Relaxed structures: Pb2HfTiO6

In Pb2HfTiO6, every Ti atom was replaced by Nb, Ru or Sn. Each began in the structure of Pb2HfTiO6, and the atoms and the lattice relaxed within its symmetry.

Pb2HfRuO6 (P4/mmm), unstable to distortion according to a learned potential, relaxed in PBEsol (VASP):
{"group": "P4/mmm", "cell": {"a": 4.008, "c": 8.073}, "sites": [["Hf", "1d", 0.5, 0.5, 0.5], ["O", "2e", 0, 0.5, 0.5], ["O", "2f", 0, 0.5, 0], ["O", "2h", 0.5, 0.5, 0.2446], ["Pb", "2g", 0, 0, 0.2439], ["Ru", "1c", 0.5, 0.5, 0]]}
